Relaxed structures: HfZrS2Te2

One point defect at a time was put into a sheet of HfZrS2Te2: Hf vacancy; Te vacancy (next to 2 Hf and 1 Zr); Hf-on-Te antisite (next to 1 Hf and 2 Zr). The perfect cell has 36 atoms. Its lattice was held, and the atoms relaxed.

A sheet of HfZrS2Te2, relaxed in r2SCAN+rVV10:
36
Lattice="13.1872 0 0 -6.5936 11.4879 0 0 0 16.7292" pbc="T T F"
Te 5.485 1.915 6.539
Te 12.079 1.915 6.539
Te -1.108 5.744 6.539
Te 5.485 5.744 6.539
Te -1.108 9.573 6.539
Te 5.485 9.573 6.539
S 2.213 0 6.997
S 8.807 0 6.997
S 2.213 3.829 6.997
S 8.807 3.829 6.997
S -4.38 7.659 6.997
S 2.213 7.659 6.997
Zr 3.221 1.915 8.348
Zr 9.814 1.915 8.348
Zr 3.221 5.744 8.348
Zr 9.814 5.744 8.348
Zr -3.373 9.573 8.348
Zr 3.221 9.573 8.348
Hf 0.099 0 8.37
Hf 6.692 0 8.37
Hf 0.099 3.829 8.37
Hf 6.692 3.829 8.37
Hf 0.099 7.659 8.37
Hf 6.692 7.659 8.37
S 1.038 1.915 9.714
S 7.631 1.915 9.714
S 1.038 5.744 9.714
S 7.631 5.744 9.714
S 1.038 9.573 9.714
S 7.631 9.573 9.714
Te 4.429 0 10.191
Te 11.022 0 10.191
Te -2.165 3.829 10.191
Te 4.429 3.829 10.191
Te -2.165 7.659 10.191
Te 4.429 7.659 10.191

A neutral Hf vacancy in a sheet of HfZrS2Te2, 36-atom cell, relaxed in r2SCAN:
35
Lattice="13.259 0 0 -6.6295 11.5557 0 0 0 16.7292" pbc="T T F"
Te 5.526 1.95 6.505
Te -1.081 5.644 6.497
Te 5.548 5.912 6.497
Te -1.103 9.606 6.505
Te 12.137 1.453 6.641
Te 5.507 10.102 6.641
S 2.416 0 6.921
S 2.222 3.842 6.948
S -4.407 7.714 6.948
S 8.9 3.768 6.999
S 2.271 7.788 6.999
S 8.808 0 7.052
Zr 3.235 5.802 8.239
Zr 9.865 5.754 8.239
Zr 3.127 1.854 8.305
Hf 6.727 3.871 8.295
Hf 0.098 7.685 8.295
Zr -3.502 9.702 8.305
Hf 6.668 0 8.364
Zr 9.809 1.848 8.472
Hf 0.197 3.736 8.455
Hf 6.826 7.819 8.455
Zr 3.18 9.708 8.472
S 1.081 5.765 9.647
S 7.71 5.791 9.647
S 7.563 1.955 9.708
S 0.933 9.601 9.708
S 1.159 2.033 9.779
S 7.789 9.523 9.779
Te 4.488 3.926 10.134
Te -2.141 7.629 10.134
Te 4.437 0 10.206
Te -2.159 3.867 10.192
Te 4.471 7.689 10.192
Te 10.81 0 10.413

A neutral Hf vacancy in a sheet of HfZrS2Te2, 36-atom cell, relaxed in PBEsol:
35
Lattice="12.9847 0 0 -6.4924 11.249 0 0 0 16.7292" pbc="T T F"
Te 5.413 1.909 6.474
Te -1.066 5.472 6.487
Te 5.426 5.777 6.487
Te -1.08 9.34 6.474
Te 11.92 1.467 6.637
Te 5.428 9.782 6.637
S 2.377 0 6.881
S 2.173 3.748 6.935
S -4.319 7.501 6.935
S 8.642 0 7.014
S 8.706 3.668 6.971
S 2.214 7.581 6.971
Hf 6.533 0 8.35
Zr 3.08 1.813 8.305
Hf 6.575 3.774 8.306
Zr 9.648 5.596 8.259
Zr 3.156 5.653 8.259
Hf 0.082 7.475 8.306
Zr -3.412 9.436 8.305
Hf 0.166 3.613 8.449
Hf 6.658 7.636 8.449
Zr 9.612 1.81 8.454
Zr 3.12 9.439 8.454
S 7.409 1.899 9.73
S 1.05 5.606 9.685
S 7.542 5.643 9.685
S 0.917 9.35 9.73
S 1.121 1.911 9.772
S -5.372 9.338 9.772
Te 4.355 0 10.219
Te -2.124 3.751 10.239
Te 4.38 3.824 10.168
Te -2.112 7.424 10.168
Te 4.368 7.498 10.239
Te 10.667 0 10.381

A neutral Te vacancy (next to 2 Hf and 1 Zr) in a sheet of HfZrS2Te2, 36-atom cell, relaxed in r2SCAN:
35
Lattice="13.259 0 0 -6.6295 11.5557 0 0 0 16.7292" pbc="T T F"
Te -1.075 5.805 6.445
Te 5.555 9.603 6.445
Te 12.111 1.926 6.503
Te 5.578 5.645 6.569
Te -1.051 9.763 6.569
S 2.269 7.629 6.95
S -4.36 7.779 6.95
S 2.223 0.105 7.048
S 2.223 3.747 7.048
S 8.817 3.932 6.988
S 2.187 11.476 6.988
Zr 9.779 1.926 8.264
Hf -0.003 3.881 8.344
Zr 3.237 5.723 8.346
Zr -3.308 5.869 8.287
Hf 0.15 7.624 8.326
Hf 6.78 7.783 8.326
Zr 3.321 9.539 8.287
Zr -3.392 9.684 8.346
Hf 6.626 11.526 8.344
Zr 2.901 1.926 8.611
Hf 6.887 4.138 8.552
Hf 0.257 11.27 8.552
S 7.544 1.926 9.547
S 1.031 5.757 9.708
S 7.66 9.651 9.708
S 0.838 1.926 9.834
S 7.781 5.933 9.824
S 1.151 9.475 9.824
Te 11.027 0.009 10.14
Te 11.027 3.843 10.14
Te -2.152 7.726 10.15
Te 4.478 7.682 10.15
Te 4.492 0.027 10.163
Te 4.492 3.824 10.163

A neutral Te vacancy (next to 2 Hf and 1 Zr) in a sheet of HfZrS2Te2, 36-atom cell, relaxed in PBEsol:
35
Lattice="12.9847 0 0 -6.4924 11.249 0 0 0 16.7292" pbc="T T F"
Te -1.062 5.647 6.418
Te 5.431 9.352 6.418
Te 11.848 1.875 6.477
Te 5.459 5.497 6.545
Te -1.033 9.502 6.545
S 2.227 7.418 6.918
S -4.266 7.581 6.918
S 2.174 0.102 7.013
S 2.174 3.648 7.013
S 8.627 3.832 6.962
S 2.135 11.167 6.962
Zr 9.569 1.875 8.265
Hf -0.006 3.776 8.345
Zr 3.181 5.56 8.345
Zr -3.242 5.721 8.282
Hf 0.149 7.416 8.322
Hf 6.641 7.582 8.322
Zr 3.25 9.277 8.282
Zr -3.312 9.438 8.345
Hf 6.487 11.222 8.345
Hf 6.734 4.021 8.55
Hf 0.242 10.978 8.55
Zr 2.859 1.875 8.591
S 7.4 1.875 9.615
S 1.015 5.6 9.737
S 7.507 9.399 9.737
S 0.825 1.875 9.848
S 7.629 5.784 9.844
S 1.137 9.214 9.844
Te 4.398 0.025 10.204
Te 10.799 0.011 10.163
Te 4.398 3.724 10.204
Te 10.799 3.738 10.163
Te -2.104 7.518 10.173
Te 4.388 7.48 10.173

A neutral Hf-on-Te antisite (next to 1 Hf and 2 Zr) in a sheet of HfZrS2Te2, 36-atom cell, relaxed in r2SCAN:
36
Lattice="13.259 0 0 -6.6295 11.5557 0 0 0 16.7292" pbc="T T F"
Te 5.436 2.15 6.255
Te -1.193 9.405 6.255
Te -1.109 1.959 6.641
Te 5.52 9.597 6.641
Te -1.174 5.72 6.701
Te 5.456 5.835 6.701
S 9.108 0 6.778
S 2.171 0 6.936
S 2.19 3.903 7.112
S 8.849 3.916 7.117
S 2.22 7.639 7.117
S 8.82 7.653 7.112
Hf 6.743 0 7.536
Zr 3.259 1.881 8.197
Zr -3.371 9.675 8.197
Hf 0.091 0 8.431
Zr 9.776 1.876 8.358
Hf 6.686 3.855 8.368
Hf 0.057 7.701 8.368
Zr 3.147 9.68 8.358
Hf 0.07 3.808 8.528
Zr 3.178 5.762 8.547
Zr 9.808 5.794 8.547
Hf 6.699 7.747 8.528
S 7.441 1.644 9.518
S 0.811 9.912 9.518
S 1.138 1.864 9.753
S 7.597 5.722 9.827
S 0.967 5.834 9.827
S -5.491 9.691 9.753
Hf 5.544 0 10.058
Te 11 0 10.216
Te 4.487 3.49 10.28
Te 11.03 3.829 10.297
Te 4.4 7.726 10.297
Te -2.143 8.066 10.28

A neutral Hf-on-Te antisite (next to 1 Hf and 2 Zr) in a sheet of HfZrS2Te2, 36-atom cell, relaxed in PBEsol:
36
Lattice="12.9847 0 0 -6.4924 11.249 0 0 0 16.7292" pbc="T T F"
Te 5.327 2.101 6.248
Te -1.166 9.148 6.248
Te -1.095 1.921 6.609
Te 5.397 9.328 6.609
S 8.949 0 6.733
Te -1.156 5.571 6.686
Te 5.336 5.678 6.686
S 2.098 0 6.865
S 2.142 3.811 7.08
S 8.681 3.837 7.083
S 2.188 7.412 7.083
S 8.634 7.438 7.08
Hf 6.644 0 7.543
Zr 3.164 1.828 8.172
Zr -3.329 9.421 8.172
Hf 0.072 0 8.415
Zr 9.578 1.841 8.354
Hf 6.554 3.741 8.383
Hf 0.062 7.508 8.383
Zr 3.085 9.408 8.354
Hf 0.066 3.719 8.538
Hf 6.559 7.53 8.538
Zr 3.114 5.62 8.563
Zr 9.607 5.629 8.563
S 7.3 1.57 9.539
S 0.808 9.679 9.539
S 1.122 1.81 9.77
S -5.37 9.439 9.77
S 7.437 5.561 9.874
S 0.944 5.687 9.874
Hf 5.366 0 10.068
Te 10.785 0 10.232
Te 4.409 3.278 10.314
Te 10.802 3.725 10.335
Te 4.31 7.524 10.335
Te -2.083 7.971 10.314

A neutral Hf-on-Te antisite (next to 1 Hf and 2 Zr) in a sheet of HfZrS2Te2, 36-atom cell, relaxed in r2SCAN+rVV10:
36
Lattice="13.1872 0 0 -6.5936 11.4879 0 0 0 16.7292" pbc="T T F"
Te 5.411 2.14 6.252
Te -1.183 9.348 6.252
Te -1.103 1.95 6.636
Te 5.491 9.538 6.636
Te -1.166 5.686 6.698
Te 5.428 5.802 6.698
S 9.06 0 6.77
S 2.151 0 6.919
S 2.177 3.88 7.102
S 8.803 3.899 7.107
S 2.209 7.589 7.107
S 8.77 7.608 7.102
Hf 6.707 0 7.544
Zr 3.242 1.865 8.191
Zr -3.352 9.623 8.191
Hf 0.085 0 8.43
Zr 9.724 1.869 8.357
Hf 6.651 3.831 8.371
Hf 0.057 7.657 8.371
Zr 3.131 9.619 8.357
Hf 0.068 3.787 8.532
Zr 3.165 5.725 8.547
Zr 9.759 5.763 8.547
Hf 6.662 7.701 8.532
S 7.403 1.632 9.527
S 0.81 9.856 9.527
S 1.135 1.851 9.759
S 7.557 5.687 9.837
S 0.963 5.801 9.837
S -5.458 9.637 9.759
Hf 5.497 0 10.064
Te 10.941 0 10.22
Te 4.46 3.458 10.284
Te 10.969 3.808 10.304
Te 4.376 7.68 10.304
Te -2.133 8.03 10.284
